Magnetic moments of Cs4K2Fe2O5 (P42/mnm)

The starting structure is that of Rb2K4Co2O5 (P42/mnm), with Co replaced by Fe, Rb replaced by K, and K replaced by Cs.

Method
VASP relaxed the atoms and the lattice in PBE+U, with PBE PAW potentials (O, K_sv, Fe_pv, Cs_sv), a 520 eV cutoff, Gaussian smearing of 0.05 eV, U = 5.3 eV on Fe d and 3×3×2 k-points along the computed cell's own vectors. r2SCAN was run once at that geometry, with no U, from the same starting spins. The spins are collinear and spin–orbit coupling is left out, so no moment has an orbital part. An atom's moment is the part within a sphere round it, so the atoms' moments needn't add up to the cell's. In a test, such moments on V to Ni lay typically 0.2 to 0.4 μB from measured ordered moments. In a test, a search of spin orders like the one below ended with antiparallel spins for three in four known antiferromagnets, and with parallel ones for seven in eight ferromagnets.

Computing times, on virtual CPUs of a shared Intel Xeon server
Method | k-points | Work | Runs | Total CPU time
PBE+U (VASP) | 3×3×2 | 1 cell of 26 atoms, relaxed | 6 | 4.8 h
r2SCAN (VASP) | 3×3×2 | 1 cell of 26 atoms, fixed geometry | 1 | 1.7 h
A total includes any relaxation, mostly from another method's geometry, and further runs for band edges, spin states, other properties or references, whose cells and meshes can differ.

A machine-learned potential finds that the relaxed structure, once disturbed, distorts and gains about 7 meV per atom or more. The PBE+U formation energy is against the pure elements, each relaxed by the same method but with no U on Fe. It includes the fitted corrections of Wang et al. (2021) that the Materials Project uses: −0.687 eV for each O and −2.256 eV for each Fe. In a test on known compounds, such values lay typically 0.05 eV per atom from measured enthalpies, and over 0.18 in one case of ten. It doesn't show whether the crystal is stable against other compounds.

Structure
The crystal is tetragonal (P42/mnm). Its 26-atom cell in JSON:
{"lattice_angstrom": [[7.1572, 0.0, 0.0], [0.0, 7.1572, 0.0], [0.0, 0.0, 13.0596]], "species": ["O", "O", "O", "O", "O", "O", "O", "O", "O", "O", "K", "K", "K", "K", "Fe", "Fe", "Fe", "Fe", "Cs", "Cs", "Cs", "Cs", "Cs", "Cs", "Cs", "Cs"], "fractional": [[0.0, 0.0, 0.5], [0.5, 0.5, 0.0], [0.294, 0.294, 0.3765], [0.706, 0.706, 0.3765], [0.294, 0.294, 0.6235], [0.794, 0.206, 0.8765], [0.206, 0.794, 0.8765], [0.206, 0.794, 0.1235], [0.706, 0.706, 0.6235], [0.794, 0.206, 0.1235], [0.8421, 0.8421, 0.0], [0.6579, 0.3421, 0.5], [0.3421, 0.6579, 0.5], [0.1579, 0.1579, 0.0], [0.6938, 0.3062, 0.0], [0.1938, 0.1938, 0.5], [0.8062, 0.8062, 0.5], [0.3062, 0.6938, 0.0], [0.0, 0.5, 0.25], [0.0, 0.5, 0.75], [0.5, 0.5, 0.7755], [0.0, 0.0, 0.2755], [0.0, 0.0, 0.7245], [0.5, 0.5, 0.2245], [0.5, 0.0, 0.25], [0.5, 0.0, 0.75]]}

Spin moments in μB, in the same order of atoms:
PBE+U: 0.00 0.00 0.08 −0.08 0.08 0.08 −0.08 −0.08 −0.08 0.08 0.00 0.00 0.00 0.00 3.67 3.67 −3.67 −3.67 0.00 0.00 0.00 0.00 0.00 0.00 0.00 0.00
r2SCAN: 0.00 0.00 0.16 −0.16 0.16 0.16 −0.16 −0.16 −0.16 0.16 0.00 0.00 0.00 0.00 3.51 3.51 −3.51 −3.51 0.00 0.00 0.00 0.00 0.00 0.00 0.00 0.00

Results
Property | Method and value
Net spin moment of the 26-atom cell | PBE+U gives 0.00 μB, r2SCAN gives 0.00 μB
Formation energy | PBE+U gives −1.399 eV/atom
Volume | PBE+U gives 25.73 Å³ per atom

In PBE+U the state given has antiparallel spins that cancel, and a gap at the computed k-points. Its spins started with sizes of 5 μB on Fe. The crystal was first relaxed from a start with parallel spins, and two other patterns of signs were then tried at that geometry. The lower lay 32 meV per atom of Fe below the first state, so it was relaxed in its turn and is the one given. The first had parallel spins, with a net moment of 16.00 μB for this cell. An order that wasn't tried may lie lower. The relaxation kept the symmetry of the atoms and their starting spins. Any distortions of under 0.02 Å were then averaged out.